Relaxed structures: Sc2In3AlN6

Films of Sc2In3AlN6 with (010) faces were cut to different thicknesses. Each has the bulk's composition, and bare surfaces. Indices refer to the conventional cell of the ordered crystal (C2/m). The in-plane lattice was held at the bulk's, and all atoms relaxed.

Sc2In3AlN6 (C2/m), relaxed in r2SCAN (VASP):
{"group": "C2/m", "cell": {"a": 5.568, "b": 9.622, "c": 5.513, "beta": 109.79}, "sites": [["Al", "2a", 0, 0, 0], ["In", "2d", 0, 0.5, 0.5], ["In", "4g", 0, 0.334, 0], ["N", "4i", 0.2232, 0, 0.7615], ["N", "8j", 0.2381, 0.1592, 0.2468], ["Sc", "4h", 0, 0.1643, 0.5]]}

Sc2In3AlN6 (C2/m), relaxed in PBEsol (VASP):
{"group": "C2/m", "cell": {"a": 5.549, "b": 9.59, "c": 5.49, "beta": 109.81}, "sites": [["Al", "2a", 0, 0, 0], ["In", "2d", 0, 0.5, 0.5], ["In", "4g", 0, 0.3342, 0], ["N", "4i", 0.2222, 0, 0.7601], ["N", "8j", 0.238, 0.1595, 0.2476], ["Sc", "4h", 0, 0.1647, 0.5]]}

The (010) surface of Sc2In3AlN6 (C2/m), 4.8 Å film, relaxed in r2SCAN (VASP):
12
Lattice="5.513 0.0012 0 -1.8864 5.2389 0 0 0 16.1795" pbc="T T F"
In 0 0 6.484
N 3.737 1.398 6.643
Sc 1.813 2.62 6.595
N -0.11 3.842 6.643
In 2.757 0.001 8.09
N 0.868 1.503 8.09
Al -0.943 2.619 8.09
N 2.759 3.737 8.09
N 3.737 1.398 9.536
N -0.11 3.842 9.536
Sc 1.813 2.62 9.585
In 0 0 9.696

The (010) surface of Sc2In3AlN6 (C2/m), 4.8 Å film, relaxed in PBEsol (VASP):
12
Lattice="5.4903 -0.0006 0 -1.8803 5.2207 0 0 0 16.1795" pbc="T T F"
In 0 0 6.49
N 3.716 1.396 6.637
Sc 1.805 2.61 6.601
N -0.106 3.824 6.637
In 2.745 0 8.09
N 0.867 1.504 8.09
Al -0.94 2.61 8.09
N 2.743 3.717 8.09
N 3.716 1.396 9.543
N -0.106 3.824 9.543
Sc 1.805 2.61 9.579
In 0 0 9.69

The (010) surface of Sc2In3AlN6 (C2/m), 9.6 Å film, relaxed in r2SCAN (VASP):
24
Lattice="5.513 0.0012 0 -1.8864 5.2389 0 0 0 20.9748" pbc="T T F"
In 0 0 6.51
N 3.725 1.386 6.614
Sc 1.813 2.62 6.635
N -0.099 3.854 6.614
Al -0.943 2.619 7.9
In 2.757 0.001 7.992
N 0.809 1.474 8.028
N 2.818 3.766 8.028
In 0 0 9.707
N 3.64 1.334 9.662
N -0.014 3.906 9.662
Sc 1.813 2.62 9.755
Sc 2.757 0.001 11.219
N 0.929 1.286 11.312
In -0.943 2.619 11.268
N 2.697 3.954 11.312
N 3.761 1.146 12.947
N -0.135 4.094 12.947
In 1.813 2.62 12.982
Al 0 0 13.075
Sc 2.757 0.001 14.34
N 0.845 1.234 14.361
N 2.782 4.006 14.361
In -0.943 2.619 14.465

The (010) surface of Sc2In3AlN6 (C2/m), 9.6 Å film, relaxed in PBEsol (VASP):
24
Lattice="5.4903 -0.0006 0 -1.8803 5.2207 0 0 0 20.9748" pbc="T T F"
In 0 0 6.524
N 3.709 1.388 6.62
N -0.099 3.833 6.62
Sc 1.805 2.61 6.657
Al -0.94 2.61 7.942
In 2.745 0 7.99
N 0.813 1.471 8.046
N 2.797 3.75 8.046
In 0 0 9.7
N 3.623 1.339 9.661
N -0.013 3.882 9.661
Sc 1.805 2.61 9.768
Sc 2.745 0 11.207
N 0.928 1.271 11.314
In -0.94 2.61 11.275
N 2.682 3.949 11.314
N 3.737 1.139 12.929
N -0.127 4.081 12.929
Al 0 0 13.033
In 1.805 2.61 12.984
Sc 2.745 0 14.318
N 0.841 1.222 14.355
N 2.769 3.998 14.355
In -0.94 2.61 14.451

The (010) surface of Sc2In3AlN6 (C2/m), 14.4 Å film, relaxed in r2SCAN (VASP):
36
Lattice="5.513 0.0012 0 -1.8864 5.2389 0 0 0 25.77" pbc="T T F"
In 0 0 6.498
N 3.73 1.388 6.615
Sc 1.813 2.62 6.629
N -0.104 3.852 6.615
Al -0.943 2.619 7.928
In 2.757 0.001 7.994
N 0.818 1.475 8.033
N 2.809 3.765 8.033
N 3.647 1.348 9.637
N -0.02 3.892 9.637
In 0 0 9.677
Sc 1.813 2.62 9.727
Sc 2.757 0.001 11.288
N 0.918 1.256 11.342
In -0.943 2.619 11.275
N 2.709 3.984 11.342
Al 0 0 12.885
N 3.792 1.169 12.885
In 1.813 2.62 12.885
N -0.165 4.071 12.885
N 0.918 1.256 14.428
N 2.709 3.984 14.428
Sc 2.757 0.001 14.482
In -0.943 2.619 14.495
Sc 1.813 2.62 16.043
In 0 0 16.093
N 3.647 1.348 16.133
N -0.02 3.892 16.133
N 0.818 1.475 17.737
N 2.809 3.765 17.737
In 2.757 0.001 17.776
Al -0.943 2.619 17.842
Sc 1.813 2.62 19.141
N 3.73 1.388 19.156
N -0.104 3.852 19.156
In 0 0 19.272

The (010) surface of Sc2In3AlN6 (C2/m), 14.4 Å film, relaxed in PBEsol (VASP):
36
Lattice="5.4903 -0.0006 0 -1.8803 5.2207 0 0 0 25.77" pbc="T T F"
In 0 0 6.519
N 3.713 1.388 6.625
N -0.103 3.832 6.625
Sc 1.805 2.61 6.655
In 2.745 0 8.001
Al -0.94 2.61 7.966
N 0.82 1.473 8.055
N 2.79 3.747 8.055
N 3.628 1.347 9.647
N -0.018 3.873 9.647
In 0 0 9.681
Sc 1.805 2.61 9.745
Sc 2.745 0 11.289
N 0.918 1.249 11.344
In -0.94 2.61 11.284
N 2.692 3.972 11.344
Al 0 0 12.885
N 3.768 1.159 12.885
In 1.805 2.61 12.885
N -0.158 4.061 12.885
N 0.918 1.249 14.426
N 2.692 3.972 14.426
Sc 2.745 0 14.481
In -0.94 2.61 14.486
Sc 1.805 2.61 16.025
In 0 0 16.089
N 3.628 1.347 16.123
N -0.018 3.873 16.123
N 0.82 1.473 17.715
N 2.79 3.747 17.715
In 2.745 0 17.769
Al -0.94 2.61 17.804
N 3.713 1.388 19.145
Sc 1.805 2.61 19.115
N -0.103 3.832 19.145
In 0 0 19.251
